Relaxed structures: Ti5C2N3

Films of Ti5C2N3 with (010) faces were cut to different thicknesses. Each has the bulk's composition, and bare surfaces. The in-plane lattice was held at the bulk's, and all atoms relaxed.

The (010) surface of Ti5C2N3 (Immm), 4.3 Å film, relaxed in PBE (VASP):
20
Lattice="15.1604 0 0 0 3.0321 0 0 0 15.1372" pbc="T T F"
C 3.04 0 6.429
C 12.121 0 6.429
N 0 0 6.477
N 6.101 0 6.521
N 9.059 0 6.521
Ti 1.548 1.516 6.565
Ti 4.548 1.516 6.589
Ti 10.613 1.516 6.589
Ti 13.612 1.516 6.565
Ti 7.58 1.516 6.661
Ti 0 0 8.476
Ti 3.032 0 8.548
Ti 12.128 0 8.548
Ti 6.032 0 8.572
Ti 9.128 0 8.572
N 1.479 1.516 8.617
N 13.681 1.516 8.617
C 4.54 1.516 8.708
N 7.58 1.516 8.66
C 10.62 1.516 8.708

The (010) surface of Ti5C2N3 (Immm), 6.4 Å film, relaxed in PBE (VASP):
30
Lattice="15.1604 0 0 0 3.0321 0 0 0 17.2743" pbc="T T F"
C 3.029 0 6.434
C 12.132 0 6.434
N 0 0 6.492
N 6.104 0 6.47
N 9.057 0 6.47
Ti 1.523 1.516 6.616
Ti 4.551 1.516 6.583
Ti 7.58 1.516 6.647
Ti 10.609 1.516 6.583
Ti 13.638 1.516 6.616
Ti 0 0 8.637
Ti 3.051 0 8.637
Ti 6.033 0 8.637
Ti 9.127 0 8.637
Ti 12.11 0 8.637
N 1.502 1.516 8.637
C 4.553 1.516 8.637
N 7.58 1.516 8.637
C 10.608 1.516 8.637
N 13.659 1.516 8.637
Ti 7.58 1.516 10.627
Ti 1.523 1.516 10.658
Ti 4.551 1.516 10.691
Ti 10.609 1.516 10.691
Ti 13.638 1.516 10.658
N 0 0 10.782
C 3.029 0 10.84
N 6.104 0 10.805
N 9.057 0 10.805
C 12.132 0 10.84

The (010) surface of Ti5C2N3 (Immm), 8.5 Å film, relaxed in PBE (VASP):
40
Lattice="15.1604 0 0 0 3.0321 0 0 0 19.4115" pbc="T T F"
C 3.033 0 6.434
C 12.128 0 6.434
N 0 0 6.506
N 6.107 0 6.499
N 9.054 0 6.499
Ti 1.521 1.516 6.61
Ti 4.551 1.516 6.583
Ti 10.609 1.516 6.583
Ti 13.639 1.516 6.61
Ti 7.58 1.516 6.668
N 1.5 1.516 8.589
C 4.552 1.516 8.607
N 7.58 1.516 8.616
C 10.609 1.516 8.607
N 13.66 1.516 8.589
Ti 0 0 8.672
Ti 3.047 0 8.66
Ti 6.036 0 8.691
Ti 9.124 0 8.691
Ti 12.114 0 8.66
Ti 1.544 1.516 10.72
Ti 7.58 1.516 10.74
Ti 13.616 1.516 10.72
N 0 0 10.795
C 3.028 0 10.804
N 6.08 0 10.823
N 9.081 0 10.823
C 12.132 0 10.804
Ti 4.533 1.516 10.751
Ti 10.627 1.516 10.751
Ti 0 0 12.743
Ti 3.029 0 12.828
Ti 6.059 0 12.801
Ti 9.101 0 12.801
Ti 12.131 0 12.828
N 1.474 1.516 12.912
N 7.58 1.516 12.905
N 13.687 1.516 12.912
C 4.547 1.516 12.978
C 10.613 1.516 12.978
